Relaxed structures from a DFT study of In2O3 (Ia-3) with Nb on 6.25% of the In sites (1.9×10²¹ cm⁻³); periodic array of neutral dopants, site beside 6 O, at the undoped r2SCAN lattice

They can include metastable forms, forms that only their symmetry keeps from distorting, and reference structures, such as a clean host or a free molecule. Many lattices were held, and may come from another functional.

A doped cell (In15NbO24, net moment 0.9 μB), relaxed in r2SCAN on the undoped crystal's lattice:
{"group": "C2", "cell": {"a": 14.364, "b": 10.157, "c": 10.157, "beta": 135.0}, "sites": [["In", "2a", 0, 0.4681, 0], ["In", "2b", 0, 0.033, 0.5], ["In", "2b", 0, 0.5324, 0.5], ["In", "4c", 0.0292, 0.7483, 0.2795], ["In", "4c", 0.032, 0.2508, 0.7812], ["In", "4c", 0.2486, 0.4984, 0.9669], ["In", "4c", 0.2488, 0.0028, 0.5316], ["In", "4c", 0.2495, 0.7491, 0.2466], ["In", "4c", 0.2496, 0.7503, 0.7467], ["Nb", "2a", 0, 0.9698, 0], ["O", "4c", 0.1052, 0.1116, 0.0141], ["O", "4c", 0.1083, 0.8821, 0.5064], ["O", "4c", 0.1093, 0.6224, 0.2052], ["O", "4c", 0.1108, 0.3815, 0.7063], ["O", "4c", 0.1161, 0.8484, 0.9782], ["O", "4c", 0.1195, 0.1567, 0.4808], ["O", "4c", 0.1199, 0.348, 0.2625], ["O", "4c", 0.122, 0.6546, 0.7613], ["O", "4c", 0.1417, 0.9058, 0.2617], ["O", "4c", 0.1529, 0.6091, 0.5206], ["O", "4c", 0.1532, 0.1093, 0.7875], ["O", "4c", 0.1535, 0.3864, 0.0232]]}

A doped cell (In15NbO24, net moment 1 μB), relaxed in r2SCAN on the undoped crystal's lattice:
{"group": "R-3", "cell": {"a": 14.364, "c": 8.796}, "sites": [["In", "9e", 0, 0.5, 0], ["In", "18f", 0.0126, 0.7719, 0.0208], ["In", "18f", 0.0715, 0.1764, 0.6451], ["Nb", "3a", 0, 0, 0], ["O", "18f", 0.0008, 0.2705, 0.7391], ["O", "18f", 0.0099, 0.482, 0.7524], ["O", "18f", 0.0636, 0.1647, 0.3916], ["O", "18f", 0.0685, 0.9226, 0.8856]]}
